Relaxed structures: BaBiS2F

Films of BaBiS2F with (100) faces were cut to different thicknesses. Each has the bulk's composition, and bare surfaces. Indices refer to the conventional cell of the ordered crystal (P4/nmm). The in-plane lattice was held at the bulk's, and all atoms relaxed.

BaBiS2F (P4/nmm), relaxed in HSE06 (our DFT code):
{"group": "P4/nmm", "origin": 2, "cell": {"a": 4.141, "c": 14.476}, "sites": [["Ba", "2c", 0.25, 0.25, 0.8886], ["Bi", "2c", 0.25, 0.25, 0.3742], ["F", "2a", 0.25, 0.75, 0], ["S", "2c", 0.25, 0.25, 0.2038], ["S", "2c", 0.25, 0.25, 0.6086]]}

BaBiS2F (P4/nmm), relaxed in PBEsol (our DFT code):
{"group": "P4/nmm", "origin": 2, "cell": {"a": 4.111, "c": 14.238}, "sites": [["Ba", "2c", 0.25, 0.25, 0.8883], ["Bi", "2c", 0.25, 0.25, 0.3768], ["F", "2a", 0.25, 0.75, 0], ["S", "2c", 0.25, 0.25, 0.2025], ["S", "2c", 0.25, 0.25, 0.6055]]}

BaBiS2F (P4/nmm), relaxed in r2SCAN (our DFT code):
{"group": "P4/nmm", "origin": 2, "cell": {"a": 4.159, "c": 14.395}, "sites": [["Ba", "2c", 0.25, 0.25, 0.8886], ["Bi", "2c", 0.25, 0.25, 0.3746], ["F", "2a", 0.25, 0.75, 0], ["S", "2c", 0.25, 0.25, 0.2026], ["S", "2c", 0.25, 0.25, 0.6087]]}

BaBiS2F (P4/nmm), relaxed in r2SCAN+SOC (our DFT code):
{"group": "P4/nmm", "origin": 2, "cell": {"a": 4.171, "c": 14.337}, "sites": [["Ba", "2c", 0.25, 0.25, 0.8884], ["Bi", "2c", 0.25, 0.25, 0.374], ["F", "2a", 0.25, 0.75, 0], ["S", "2c", 0.25, 0.25, 0.2015], ["S", "2c", 0.25, 0.25, 0.6114]]}

BaBiS2F (P4/nmm), relaxed in LDA (SIESTA):
{"group": "P4/nmm", "origin": 2, "cell": {"a": 4.12, "c": 13.965}, "sites": [["Ba", "2c", 0.25, 0.25, 0.8885], ["Bi", "2c", 0.25, 0.25, 0.3779], ["F", "2a", 0.25, 0.75, 0], ["S", "2c", 0.25, 0.25, 0.1985], ["S", "2c", 0.25, 0.25, 0.6058]]}

The (100) surface of BaBiS2F (P4/nmm), 4.2 Å film, relaxed in HSE06 (our DFT code):
10
Lattice="4.1408 0 0 0 14.4688 0 0 0 15.0988" pbc="T T F"
S 0 3.084 5.292
Bi 0 5.287 6.306
F 2.07 13.702 6.806
S 0 9.442 7.152
Ba 2.07 1.825 7.265
Ba 0 12.644 7.834
S 2.07 5.027 7.947
F 0 0.767 8.292
Bi 2.07 9.182 8.793
S 2.07 11.385 9.807

The (100) surface of BaBiS2F (P4/nmm), 4.2 Å film, relaxed in PBEsol (our DFT code):
10
Lattice="4.1112 0 0 0 14.2358 0 0 0 15.0988" pbc="T T F"
S 0 3.067 5.397
Bi 0 5.274 6.432
F 2.056 13.513 6.79
S 0 9.226 7.006
Ba 2.056 1.827 7.351
Ba 0 12.409 7.747
S 2.056 5.009 8.093
F 0 0.723 8.308
Bi 2.056 8.962 8.667
S 2.056 11.169 9.702

The (100) surface of BaBiS2F (P4/nmm), 4.2 Å film, relaxed in r2SCAN (our DFT code):
10
Lattice="4.1593 0 0 0 14.3923 0 0 0 15.0988" pbc="T T F"
S 0 3.093 5.377
Bi 0 5.321 6.362
F 2.08 13.667 6.786
S 0 9.307 7.078
Ba 2.08 1.841 7.358
Ba 0 12.551 7.741
S 2.08 5.085 8.021
F 0 0.725 8.313
Bi 2.08 9.071 8.736
S 2.08 11.299 9.722

The (100) surface of BaBiS2F (P4/nmm), 4.2 Å film, relaxed in r2SCAN+SOC (our DFT code):
10
Lattice="4.1711 0 0 0 14.3373 0 0 0 15.0988" pbc="T T F"
S 0 3.073 5.335
Bi 0 5.302 6.322
F 2.086 13.598 6.803
S 0 9.275 7.114
Ba 2.086 1.836 7.331
Ba 0 12.501 7.768
S 2.086 5.062 7.985
F 0 0.739 8.296
Bi 2.086 9.035 8.777
S 2.086 11.264 9.763

The (100) surface of BaBiS2F (P4/nmm), 4.2 Å film, relaxed in LDA (SIESTA):
10
Lattice="4.1203 0 0 0 13.9628 0 0 0 15.0988" pbc="T T F"
S 0 2.994 5.483
Bi 0 5.273 6.437
F 2.06 13.29 6.786
S 0 8.906 6.961
Ba 2.06 1.817 7.45
Ba 0 12.145 7.648
S 2.06 5.057 8.138
F 0 0.672 8.313
Bi 2.06 8.69 8.662
S 2.06 10.969 9.616

The (100) surface of BaBiS2F (P4/nmm), 6.3 Å film, relaxed in HSE06 (our DFT code):
15
Lattice="4.1408 0 0 0 14.4688 0 0 0 17.1975" pbc="T T F"
F 2.07 14.064 6.305
Ba 0 12.729 6.595
S 0 3.262 6.676
Bi 0 5.697 6.68
S 0 8.658 6.744
Ba 2.07 1.648 8.599
S 2.07 5.843 8.599
Bi 2.07 8.945 8.599
S 2.07 11.562 8.599
F 0 14.438 8.599
S 0 3.262 10.521
Bi 0 5.697 10.518
S 0 8.658 10.454
Ba 0 12.729 10.603
F 2.07 14.064 10.893

The (100) surface of BaBiS2F (P4/nmm), 6.3 Å film, relaxed in PBEsol (our DFT code):
15
Lattice="4.1112 0 0 0 14.2358 0 0 0 17.1975" pbc="T T F"
F 2.056 13.853 6.372
Ba 0 12.494 6.605
Bi 0 5.652 6.667
S 0 8.576 6.734
S 0 3.196 6.776
Ba 2.056 1.549 8.599
S 2.056 5.738 8.599
Bi 2.056 8.784 8.599
S 2.056 11.397 8.599
F 0 14.137 8.599
S 0 3.196 10.421
Bi 0 5.652 10.53
S 0 8.576 10.463
Ba 0 12.494 10.592
F 2.056 13.853 10.826

The (100) surface of BaBiS2F (P4/nmm), 6.3 Å film, relaxed in r2SCAN (our DFT code):
15
Lattice="4.1593 0 0 0 14.3923 0 0 0 17.1975" pbc="T T F"
F 2.08 14.038 6.399
Ba 0 12.647 6.585
S 0 3.215 6.668
Bi 0 5.66 6.668
S 0 8.675 6.726
Ba 2.08 1.558 8.599
S 2.08 5.787 8.599
Bi 2.08 8.91 8.599
S 2.08 11.526 8.599
F 0 14.313 8.599
S 0 3.215 10.529
Bi 0 5.66 10.53
S 0 8.675 10.472
Ba 0 12.647 10.613
F 2.08 14.038 10.798

The (100) surface of BaBiS2F (P4/nmm), 6.3 Å film, relaxed in r2SCAN+SOC (our DFT code):
15
Lattice="4.1711 0 0 0 14.3373 0 0 0 17.1975" pbc="T T F"
F 2.086 13.972 6.364
Ba 0 12.54 6.514
S 0 2.995 6.578
Bi 0 5.387 6.73
S 0 9.085 6.699
Ba 2.086 1.379 8.599
S 2.086 5.726 8.599
Bi 2.086 9.137 8.599
S 2.086 11.664 8.599
F 0 14.202 8.599
Bi 0 5.387 10.467
S 0 9.085 10.499
S 0 2.995 10.62
Ba 0 12.54 10.684
F 2.086 13.972 10.833

The (100) surface of BaBiS2F (P4/nmm), 6.3 Å film, relaxed in LDA (SIESTA):
15
Lattice="4.1203 0 0 0 13.9628 0 0 0 17.1975" pbc="T T F"
F 2.06 13.614 6.455
Bi 0 5.571 6.634
Ba 0 12.231 6.601
S 0 8.495 6.711
S 0 3.093 6.813
Ba 2.06 1.435 8.599
S 2.06 5.577 8.599
Bi 2.06 8.608 8.599
S 2.06 11.223 8.599
F 0 13.816 8.599
S 0 3.093 10.385
S 0 8.495 10.487
Bi 0 5.571 10.563
Ba 0 12.231 10.596
F 2.06 13.614 10.742

The (100) surface of BaBiS2F (P4/nmm), 8.4 Å film, relaxed in HSE06 (our DFT code):
20
Lattice="4.1408 0 0 0 14.4688 0 0 0 19.2963" pbc="T T F"
S 0 2.928 6.249
F 2.07 13.868 6.334
Bi 0 5.294 6.611
S 0 9.231 6.838
Ba 0 12.522 6.776
Ba 2.07 1.449 8.229
S 2.07 5.666 8.258
Bi 2.07 9.175 8.512
F 0 14.365 8.535
S 2.07 11.637 8.95
S 0 2.832 10.346
F 2.07 0.104 10.761
Bi 0 5.293 10.785
S 0 8.802 11.039
Ba 0 13.02 11.068
Ba 2.07 1.947 12.52
S 2.07 5.238 12.458
Bi 2.07 9.174 12.685
F 0 0.601 12.962
S 2.07 11.541 13.047

The (100) surface of BaBiS2F (P4/nmm), 8.4 Å film, relaxed in PBEsol (our DFT code):
20
Lattice="4.1112 0 0 0 14.2358 0 0 0 19.2963" pbc="T T F"
S 0 2.923 6.303
F 2.056 13.633 6.394
Bi 0 5.295 6.697
S 0 9.008 6.849
Ba 0 12.273 6.829
Ba 2.056 1.406 8.248
S 2.056 5.664 8.378
Bi 2.056 8.97 8.549
F 0 14.112 8.564
S 2.056 11.46 8.987
S 0 2.776 10.309
F 2.056 0.123 10.732
Bi 0 5.266 10.747
S 0 8.572 10.918
Ba 0 12.83 11.048
S 2.056 5.228 12.448
Ba 2.056 1.963 12.467
Bi 2.056 8.941 12.6
F 0 0.602 12.902
S 2.056 11.313 12.993

The (100) surface of BaBiS2F (P4/nmm), 8.4 Å film, relaxed in r2SCAN (our DFT code):
20
Lattice="4.1593 0 0 0 14.3923 0 0 0 19.2963" pbc="T T F"
S 0 2.886 6.236
F 2.08 13.824 6.366
Bi 0 5.261 6.606
S 0 9.139 6.825
Ba 0 12.457 6.765
Ba 2.08 1.435 8.25
S 2.08 5.626 8.271
Bi 2.08 9.097 8.51
F 0 14.272 8.556
S 2.08 11.576 8.939
S 0 2.816 10.358
F 2.08 0.12 10.74
Bi 0 5.295 10.786
S 0 8.766 11.025
Ba 0 12.957 11.046
Ba 2.08 1.935 12.532
S 2.08 5.253 12.471
Bi 2.08 9.131 12.69
F 0 0.568 12.93
S 2.08 11.506 13.06

The (100) surface of BaBiS2F (P4/nmm), 8.4 Å film, relaxed in r2SCAN+SOC (our DFT code):
20
Lattice="4.1711 0 0 0 14.3373 0 0 0 19.2963" pbc="T T F"
S 0 2.822 6.196
F 2.086 13.774 6.366
Bi 0 5.198 6.578
S 0 9.103 6.831
Ba 0 12.418 6.756
S 2.086 5.535 8.247
Ba 2.086 1.44 8.25
Bi 2.086 9.06 8.517
F 0 14.223 8.557
S 2.086 11.537 8.932
S 0 2.801 10.364
F 2.086 0.114 10.739
Bi 0 5.278 10.78
S 0 8.803 11.049
Ba 0 12.897 11.046
Ba 2.086 1.919 12.54
S 2.086 5.234 12.466
Bi 2.086 9.139 12.718
F 0 0.563 12.93
S 2.086 11.515 13.1

The (100) surface of BaBiS2F (P4/nmm), 8.4 Å film, relaxed in LDA (SIESTA):
20
Lattice="4.1203 0 0 0 13.9628 0 0 0 19.2963" pbc="T T F"
S 0 2.796 6.278
F 2.06 13.406 6.444
Bi 0 5.186 6.703
S 0 8.773 6.823
Ba 0 12.047 6.832
Ba 2.06 1.377 8.279
S 2.06 5.544 8.427
Bi 2.06 8.747 8.553
F 0 13.837 8.594
S 2.06 11.272 8.973
S 0 2.691 10.323
F 2.06 0.126 10.702
Bi 0 5.216 10.743
S 0 8.419 10.869
Ba 0 12.586 11.018
Ba 2.06 1.916 12.464
S 2.06 5.19 12.474
Bi 2.06 8.776 12.593
F 0 0.557 12.852
S 2.06 11.167 13.018

The (100) surface of BaBiS2F (P4/nmm), 10.5 Å film, relaxed in HSE06 (our DFT code):
25
Lattice="4.1408 0 0 0 14.4688 0 0 0 21.395" pbc="T T F"
F 2.07 13.871 6.199
S 0 3.208 6.417
Ba 0 12.524 6.596
Bi 0 5.554 6.829
S 0 9.022 6.808
F 0 0.025 8.395
Ba 2.07 1.579 8.405
S 2.07 5.703 8.615
Bi 2.07 9.103 8.582
S 2.07 11.64 8.734
F 2.07 0.203 10.698
S 0 2.999 10.698
Bi 0 5.523 10.698
S 0 8.468 10.698
Ba 0 13.017 10.698
S 2.07 11.64 12.661
S 2.07 5.703 12.78
Bi 2.07 9.103 12.813
F 0 0.025 13
Ba 2.07 1.579 12.99
Bi 0 5.554 14.566
S 0 9.022 14.587
Ba 0 12.524 14.799
S 0 3.208 14.978
F 2.07 13.871 15.196

The (100) surface of BaBiS2F (P4/nmm), 10.5 Å film, relaxed in PBEsol (our DFT code):
25
Lattice="4.1112 0 0 0 14.2358 0 0 0 21.395" pbc="T T F"
F 2.056 13.717 6.299
S 0 3.136 6.471
Ba 0 12.359 6.641
Bi 0 5.519 6.846
S 0 8.772 6.841
F 0 0.005 8.426
Ba 2.056 1.56 8.422
Bi 2.056 8.91 8.632
S 2.056 5.637 8.662
S 2.056 11.463 8.735
F 2.056 0.191 10.698
S 0 2.892 10.698
Bi 0 5.424 10.698
S 0 8.382 10.698
Ba 0 12.805 10.698
S 2.056 5.637 12.733
S 2.056 11.463 12.66
Bi 2.056 8.91 12.763
F 0 0.005 12.969
Ba 2.056 1.56 12.973
Bi 0 5.519 14.549
S 0 8.772 14.554
Ba 0 12.359 14.754
S 0 3.136 14.924
F 2.056 13.717 15.096

The (100) surface of BaBiS2F (P4/nmm), 10.5 Å film, relaxed in r2SCAN (our DFT code):
25
Lattice="4.1593 0 0 0 14.3923 0 0 0 21.395" pbc="T T F"
F 2.08 13.918 6.31
S 0 3.156 6.377
Ba 0 12.509 6.599
Bi 0 5.515 6.809
S 0 8.954 6.789
F 0 0.005 8.418
Ba 2.08 1.555 8.39
S 2.08 5.632 8.616
Bi 2.08 9.04 8.577
S 2.08 11.587 8.711
F 2.08 0.188 10.698
S 0 2.939 10.698
Bi 0 5.468 10.698
S 0 8.461 10.698
Ba 0 12.944 10.698
S 2.08 11.587 12.684
S 2.08 5.632 12.779
Bi 2.08 9.04 12.818
F 0 0.005 12.977
Ba 2.08 1.555 13.005
Bi 0 5.515 14.586
S 0 8.954 14.606
Ba 0 12.509 14.796
S 0 3.156 15.018
F 2.08 13.918 15.085

The (100) surface of BaBiS2F (P4/nmm), 10.5 Å film, relaxed in r2SCAN+SOC (our DFT code):
25
Lattice="4.1711 0 0 0 14.3373 0 0 0 21.395" pbc="T T F"
S 0 3.099 6.338
F 2.086 13.875 6.31
Ba 0 12.474 6.592
Bi 0 5.459 6.785
S 0 8.965 6.795
F 0 0.013 8.417
Ba 2.086 1.562 8.382
S 2.086 5.549 8.599
Bi 2.086 9.023 8.582
S 2.086 11.561 8.711
F 2.086 0.194 10.698
S 0 2.903 10.698
Bi 0 5.427 10.698
S 0 8.484 10.698
Ba 0 12.907 10.698
S 2.086 11.561 12.684
S 2.086 5.549 12.796
Bi 2.086 9.023 12.813
F 0 0.013 12.978
Ba 2.086 1.562 13.013
Bi 0 5.459 14.61
S 0 8.965 14.6
Ba 0 12.474 14.803
S 0 3.099 15.057
F 2.086 13.875 15.085

The (100) surface of BaBiS2F (P4/nmm), 10.5 Å film, relaxed in LDA (SIESTA):
25
Lattice="4.1203 0 0 0 13.9628 0 0 0 21.395" pbc="T T F"
S 0 2.994 6.417
F 2.06 13.579 6.428
Ba 0 12.191 6.66
Bi 0 5.404 6.799
S 0 8.574 6.823
Ba 2.06 1.533 8.435
F 0 0.006 8.469
Bi 2.06 8.702 8.636
S 2.06 5.481 8.66
S 2.06 11.28 8.712
F 2.06 0.174 10.698
S 0 2.767 10.698
Bi 0 5.317 10.698
S 0 8.251 10.698
Ba 0 12.558 10.698
S 2.06 5.481 12.735
S 2.06 11.28 12.683
Bi 2.06 8.702 12.759
F 0 0.006 12.926
Ba 2.06 1.533 12.96
Bi 0 5.404 14.596
S 0 8.574 14.572
Ba 0 12.191 14.735
S 0 2.994 14.978
F 2.06 13.579 14.967
